Relaxed structures: CaCu5

Biaxial strain was applied to CaCu5 in the (0001) plane. Positive strain is tensile. The atoms and the rest of the lattice relaxed, so that the only stress is the imposed one.

CaCu5 (P6/mmm), relaxed in r2SCAN (VASP):
{"group": "P6/mmm", "cell": {"a": 5.07, "c": 3.991}, "sites": [["Ca", "1a", 0, 0, 0], ["Cu", "2c", "1/3", "2/3", 0], ["Cu", "3g", 0, 0.5, 0.5]]}

CaCu5 (P6/mmm), +0.5% biaxial strain in the (0001) plane, relaxed in r2SCAN (VASP):
{"group": "P6/mmm", "cell": {"a": 5.095, "c": 3.971}, "sites": [["Ca", "1a", 0, 0, 0], ["Cu", "2c", "1/3", "2/3", 0], ["Cu", "3g", 0, 0.5, 0.5]]}

CaCu5 (P6/mmm), +0.5% biaxial strain in the (0001) plane, relaxed in PBEsol (VASP):
{"group": "P6/mmm", "cell": {"a": 5.051, "c": 3.972}, "sites": [["Ca", "1a", 0, 0, 0], ["Cu", "2c", "1/3", "2/3", 0], ["Cu", "3g", 0, 0.5, 0.5]]}

CaCu5 (P6/mmm), +1% biaxial strain in the (0001) plane, relaxed in r2SCAN (VASP):
{"group": "P6/mmm", "cell": {"a": 5.12, "c": 3.953}, "sites": [["Ca", "1a", 0, 0, 0], ["Cu", "2c", "1/3", "2/3", 0], ["Cu", "3g", 0, 0.5, 0.5]]}

CaCu5 (P6/mmm), +1% biaxial strain in the (0001) plane, relaxed in PBEsol (VASP):
{"group": "P6/mmm", "cell": {"a": 5.076, "c": 3.952}, "sites": [["Ca", "1a", 0, 0, 0], ["Cu", "2c", "1/3", "2/3", 0], ["Cu", "3g", 0, 0.5, 0.5]]}

CaCu5 (P6/mmm), +1.5% biaxial strain in the (0001) plane, relaxed in r2SCAN (VASP):
{"group": "P6/mmm", "cell": {"a": 5.145, "c": 3.938}, "sites": [["Ca", "1a", 0, 0, 0], ["Cu", "2c", "1/3", "2/3", 0], ["Cu", "3g", 0, 0.5, 0.5]]}

CaCu5 (P6/mmm), +1.5% biaxial strain in the (0001) plane, relaxed in PBEsol (VASP):
{"group": "P6/mmm", "cell": {"a": 5.101, "c": 3.935}, "sites": [["Ca", "1a", 0, 0, 0], ["Cu", "2c", "1/3", "2/3", 0], ["Cu", "3g", 0, 0.5, 0.5]]}

CaCu5 (P6/mmm), +1.5% biaxial strain in the (0001) plane, other dimensions held, relaxed in r2SCAN (VASP):
{"group": "P6/mmm", "cell": {"a": 5.145, "c": 3.991}, "sites": [["Ca", "1a", 0, 0, 0], ["Cu", "2c", "1/3", "2/3", 0], ["Cu", "3g", 0, 0.5, 0.5]]}

CaCu5 (P6/mmm), +1.5% biaxial strain in the (0001) plane, other dimensions held, relaxed in PBEsol (VASP):
{"group": "P6/mmm", "cell": {"a": 5.101, "c": 3.99}, "sites": [["Ca", "1a", 0, 0, 0], ["Cu", "2c", "1/3", "2/3", 0], ["Cu", "3g", 0, 0.5, 0.5]]}
